Au2Ag3In5Sn2 (Cm)

The starting structure is that of AgIn3 (I4/mmm), with 2/9 of the In replaced by Sn and 2/9 of the In replaced by Au in one ordered arrangement.

Method
We optimised the atoms and lattice with plane-wave PBEsol in VASP, keeping the symmetry.

Computing times, on virtual CPUs of a shared server
Method | k-points | One run
PBEsol (VASP) | 7×7×3 | 3.1 min on 6 CPUs
One run is the wall time to compute the 12-atom cell from scratch, at fixed geometry with those k-points, plus any analysis of its bands, orbitals and charges, which differs between methods.

A machine-learned potential finds that this structure, once disturbed, distorts and gains at least 15 meV per atom. The density of states is a broadened average over interpolated bands, and can be 20% or more from the value at the Fermi level itself. The k-mesh alone can make changes of about 3% in the density of states, so its trend here is hardly resolved.

Structure
The crystal is monoclinic (Cm). Its primitive cell in fractional coordinates:
a, b, c = 5.616, 5.616, 11.772 Å; α, β, γ = 106.64°, 106.64°, 47.6°
Ag 0.9674 0.9674 0.9743
Ag 0.3257 0.3257 0.3264
Ag 0.7215 0.7215 0.7131
In 0.6772 0.6772 0.1746
In 0.6264 0.6264 0.433
In 0.956 0.956 0.4965
In 0.2991 0.2991 0.5771
In 0.0629 0.0629 0.768
Sn 0.321 0.321 0.0464
Sn 0.0059 0.0059 0.237
Au 0.6597 0.6597 0.9328
Au 0.3772 0.3772 0.8208

Properties
Property | PBEsol
Formation energy (eV/atom) | −0.008
Volume per atom (Å³) | 21.70
Density of states within 0.4 eV of E_F (states/eV per atom) | 0.37

It has no band gap in PBEsol. The machine-learned potential PET-MAD-S 1.6 has no result, as it relaxes the parent to another structure.